Relaxed structures: Ga4PAs3

In Ga4PAs3, one As atom in 12 (site 5 of 6) was replaced by Ge, Se or Te. All runs used one cell of 32 atoms, in which the atoms and the lattice relaxed.

Ga4PAs3 (Pm), relaxed in r2SCAN:
{"group": "Pm", "cell": {"a": 6.874, "b": 3.968, "c": 13.159, "beta": 100.01}, "sites": [["As", "1a", 0.4367, 0, 0.314], ["As", "1a", 0.6888, 0, 0.0615], ["As", "1b", 0.1854, 0.5, 0.0603], ["As", "1b", 0.436, 0.5, 0.8106], ["As", "1b", 0.6893, 0.5, 0.5645], ["As", "1b", 0.9394, 0.5, 0.3146], ["Ga", "1a", 0.243, 0, 0.7472], ["Ga", "1a", 0.4942, 0, 0.5037], ["Ga", "1a", 0.7508, 0, 0.2509], ["Ga", "1a", 0.9991, 0, 0.9941], ["Ga", "1b", 0.0076, 0.5, 0.5033], ["Ga", "1b", 0.2491, 0.5, 0.249], ["Ga", "1b", 0.4989, 0.5, 0.9989], ["Ga", "1b", 0.7572, 0.5, 0.7529], ["P", "1a", 0.1864, 0, 0.5637], ["P", "1a", 0.9382, 0, 0.811]]}

Ge substituting for As (site 5 of 6) in Ga4PAs3 (Pm), 1 in 12, relaxed in r2SCAN:
32
Lattice="-6.8639 3.9589 -0.0025 -6.8639 -3.9589 -0.0025 4.5807 0 13.0226" pbc="T T T"
As -5.73 -1.979 0.793
As -9.144 -0.008 0.798
As -2.28 0.008 0.8
As -5.72 1.979 0.782
Ga -5.725 -1.979 3.245
Ga -9.134 0.029 3.248
Ga -5.757 1.979 3.222
Ga -2.27 -0.029 3.251
As -8.011 -1.979 4.097
As -11.444 -0.01 4.088
As -4.58 0.01 4.09
Ge -7.998 1.979 4.128
Ga -7.952 1.979 6.531
Ga -7.955 -1.979 6.556
Ga -4.625 -0.006 6.562
Ga 2.239 0.006 6.564
As -3.413 -1.979 7.362
P -6.872 0 7.355
P -0.008 0 7.358
As -3.422 1.979 7.351
Ga -6.9 -0.004 9.725
Ga -0.036 0.004 9.727
Ga -3.388 -1.979 9.798
Ga -3.386 1.979 9.797
As -5.72 -1.979 10.553
P -9.139 0.001 10.558
P -2.275 -0.001 10.561
As -5.724 1.979 10.554
Ga -9.141 -0.001 12.931
Ga -2.277 0.001 12.934
Ga -5.72 -1.979 12.978
Ga -5.72 1.979 12.996

Ge substituting for As (site 5 of 6) in Ga4PAs3 (Pm), 1 in 12, relaxed in PBEsol:
32
Lattice="-6.851 3.951 -0.0029 -6.851 -3.951 -0.0029 4.5727 0 13.0053" pbc="T T T"
As -5.72 -1.976 0.793
As -9.126 -0.008 0.797
As -2.275 0.008 0.8
As -5.71 1.976 0.781
Ga -5.715 -1.976 3.242
Ga -9.116 0.031 3.245
Ga -2.265 -0.031 3.248
Ga -5.748 1.976 3.218
As -7.998 -1.976 4.092
As -11.421 -0.012 4.083
As -4.57 0.012 4.086
Ge -7.982 1.976 4.126
Ga -7.938 -1.976 6.547
Ga -7.934 1.976 6.527
Ga -4.619 -0.007 6.553
Ga 2.232 0.007 6.556
P -6.86 0 7.345
P -0.009 0 7.348
As -3.415 1.976 7.341
As -3.405 -1.976 7.351
Ga -6.888 -0.005 9.709
Ga -0.037 0.005 9.712
Ga -3.379 -1.976 9.785
Ga -3.377 1.976 9.784
As -5.708 -1.976 10.537
P -9.121 0.001 10.542
P -2.27 -0.001 10.544
As -5.712 1.976 10.538
Ga -9.123 -0.001 12.909
Ga -2.272 0.001 12.912
Ga -5.709 -1.976 12.959
Ga -5.709 1.976 12.977

Se substituting for As (site 5 of 6) in Ga4PAs3 (Pm), 1 in 12, relaxed in r2SCAN:
32
Lattice="-6.8896 3.9891 -0.0009 -6.8896 -3.9891 -0.0009 4.5948 0 12.9896" pbc="T T T"
As -5.753 -1.995 0.767
As -9.175 0.003 0.782
As -2.286 -0.003 0.783
As -5.757 1.995 0.766
Ga -5.745 -1.995 3.205
Ga -9.226 -0.078 3.22
Ga -2.337 0.078 3.221
Ga -5.654 1.995 3.196
As -8.014 -1.995 4.101
As -11.503 0.014 4.091
As -4.613 -0.014 4.092
Se -8.03 1.995 4.094
Ga -7.994 -1.995 6.56
Ga -4.637 0.008 6.562
Ga 2.253 -0.008 6.563
Ga -1.096 -1.995 6.654
As -3.448 -1.995 7.332
P -6.894 -0.009 7.325
P -0.004 0.009 7.326
As -3.435 1.995 7.343
Ga -6.932 0.001 9.711
Ga -0.042 -0.001 9.712
Ga -3.394 -1.995 9.786
Ga -3.397 1.995 9.795
As -5.747 -1.995 10.516
P -9.177 0.001 10.525
P -2.287 -0.001 10.525
As -5.748 1.995 10.519
Ga -9.175 0.004 12.896
Ga -2.286 -0.004 12.897
Ga -5.743 -1.995 12.965
Ga 1.141 -1.995 12.961

Se substituting for As (site 5 of 6) in Ga4PAs3 (Pm), 1 in 12, relaxed in PBEsol:
32
Lattice="-6.8793 3.9807 -0.0058 -6.8793 -3.9807 -0.0058 4.5972 0 12.9743" pbc="T T T"
As -5.745 -1.99 0.76
As -9.16 0.005 0.772
As -2.28 -0.005 0.778
As -5.75 1.99 0.76
Ga -5.735 -1.99 3.194
Ga -9.209 -0.074 3.208
Ga -2.33 0.074 3.214
Ga -5.647 1.99 3.189
As -7.999 -1.99 4.093
As -11.484 0.017 4.082
As -4.605 -0.017 4.088
Se -8.015 1.99 4.082
Ga -7.976 -1.99 6.547
Ga -1.086 -1.99 6.637
Ga -4.627 0.008 6.554
Ga 2.253 -0.008 6.559
As -3.436 -1.99 7.322
P -6.879 -0.01 7.312
P 0 0.01 7.317
As -3.424 1.99 7.332
Ga -6.916 0 9.691
Ga -0.036 0 9.697
Ga -3.381 -1.99 9.773
Ga -3.383 1.99 9.781
As -5.732 -1.99 10.498
P -9.156 0.001 10.501
P -2.276 -0.001 10.506
As -5.732 1.99 10.496
Ga -5.724 -1.99 12.944
Ga -9.152 0.004 12.866
Ga -2.272 -0.004 12.872
Ga -5.731 1.99 12.935

Te substituting for As (site 5 of 6) in Ga4PAs3 (Pm), 1 in 12, relaxed in r2SCAN:
32
Lattice="-6.8999 4.0248 0.0011 -6.8999 -4.0248 0.0011 4.5978 0 13.0374" pbc="T T T"
As -5.766 2.012 0.733
As -5.764 -2.012 0.767
As -9.201 -0.009 0.755
As -2.301 0.009 0.754
Ga -5.749 -2.012 3.212
Ga -9.284 -0.157 3.189
Ga -2.384 0.157 3.188
Ga -5.574 2.012 3.156
As -8.023 -2.012 4.122
As -11.53 0.017 4.113
As -4.63 -0.017 4.111
Te -8.05 2.012 4.121
Ga -7.998 -2.012 6.598
Ga -4.64 0.013 6.599
Ga 2.26 -0.013 6.597
Ga -1.095 -2.012 6.825
As -3.477 -2.012 7.385
P -6.901 -0.022 7.378
P -0.002 0.022 7.377
As -3.439 2.012 7.375
Ga -3.396 -2.012 9.839
Ga -6.94 -0.003 9.766
Ga -0.04 0.003 9.765
Ga -3.398 2.012 9.837
As -5.757 -2.012 10.551
P -9.197 0 10.568
P -2.298 0 10.566
As -5.76 2.012 10.559
Ga -9.19 0.01 12.943
Ga -2.29 -0.01 12.942
Ga -5.761 -2.012 12.978
Ga -5.76 2.012 13.006

Te substituting for As (site 5 of 6) in Ga4PAs3 (Pm), 1 in 12, relaxed in PBEsol:
32
Lattice="-6.8881 4.0162 0 -6.8881 -4.0162 0 4.5921 0 13.0135" pbc="T T T"
As -5.759 2.008 0.728
As -5.755 -2.008 0.762
As -9.183 -0.008 0.751
As -2.295 0.008 0.751
Ga -5.561 2.008 3.148
Ga -5.737 -2.008 3.202
Ga -9.267 -0.156 3.183
Ga -2.379 0.156 3.183
As -8.004 -2.008 4.118
As -11.512 0.02 4.108
As -4.623 -0.02 4.108
Te -8.033 2.008 4.113
Ga -7.984 -2.008 6.587
Ga -4.633 0.013 6.588
Ga 2.255 -0.013 6.588
Ga -1.094 -2.008 6.807
As -3.473 -2.008 7.37
P -6.889 -0.023 7.363
P -0.001 0.023 7.363
As -3.433 2.008 7.363
Ga -6.928 -0.003 9.746
Ga -0.04 0.003 9.746
Ga -3.385 -2.008 9.82
Ga -3.388 2.008 9.822
As -5.744 -2.008 10.528
P -9.18 0 10.543
P -2.292 0 10.543
As -5.749 2.008 10.536
Ga -9.171 0.01 12.913
Ga -2.283 -0.01 12.913
Ga -5.75 -2.008 12.955
Ga -5.749 2.008 12.981
